Crystal record: LiSnP (P63mc)

LiSnP was derived from LiZnP (P63mc) by replacing Zn by Sn.

VASP relaxed the cell in r2SCAN, with PBE PAW potentials (Li_sv, P, Sn_d), a 520 eV cutoff, Gaussian smearing of 0.1 eV. A copy was also relaxed with PBEsol (Quantum ESPRESSO), the machine-learned potential PET-OMAD-S and optPBE-vdW (VASP).

Computing times, on virtual CPUs of a shared Intel Xeon server
Method | k-points | One run
r2SCAN (VASP) | 10×10×5 | not given
PBEsol (Quantum ESPRESSO) | 10×10×5 | 3.6 min on 2 CPUs
optPBE-vdW (VASP) | 10×10×5 | not given
revTPSS (VASP) | 10×10×5 | not given
HSE06 (VASP) | 6×6×3 | not given
PET-OMAD-S | n/a | under 1 s on 1 CPU
One run is the wall time to compute the 6-atom cell from scratch, at fixed geometry with those k-points, plus any analysis of its bands, orbitals and charges, which differs between methods.

The cell's proportions changed by 29% as it relaxed. A machine-learned potential finds that this structure, once disturbed, distorts and gains at least 130 meV per atom. The formation energy's elemental references include orthorhombic P. optPBE-vdW is a nonlocal van der Waals functional whose exchange was fitted to molecular dimers. The density of states is a broadened average over interpolated bands, and can be 20% or more from the value at the Fermi level itself.

Formation energy (eV/atom): r2SCAN gives −0.115, PBEsol gives −0.169, PET-OMAD-S gives −0.179, optPBE-vdW gives −0.149
Volume per atom (Å³): r2SCAN gives 20.76, PBEsol gives 19.76, PET-OMAD-S gives 18.94, optPBE-vdW gives 22.02
Density of states at E_F (states/eV per atom): r2SCAN gives 0.28, PBEsol gives 0.31, optPBE-vdW gives 0.26
Highest phonon at Γ (cm⁻¹): PET-OMAD-S gives 333

It has no band gap in r2SCAN, and the states at the Fermi level are mainly Sn p and P p.

At 0 K, PBEsol finds almost no stiffness against one strain.

data_LiSnP
_symmetry_space_group_name_H-M 'P63mc'
_symmetry_Int_Tables_number 186
_cell_length_a 4.827
_cell_length_b 4.827
_cell_length_c 6.172
_cell_angle_alpha 90
_cell_angle_beta 90
_cell_angle_gamma 120
loop_
_atom_site_label
_atom_site_fract_x
_atom_site_fract_y
_atom_site_fract_z
Li1 0 0 0.4779
P1 0.6667 0.3333 0.3238
Sn1 0.3333 0.6667 0.252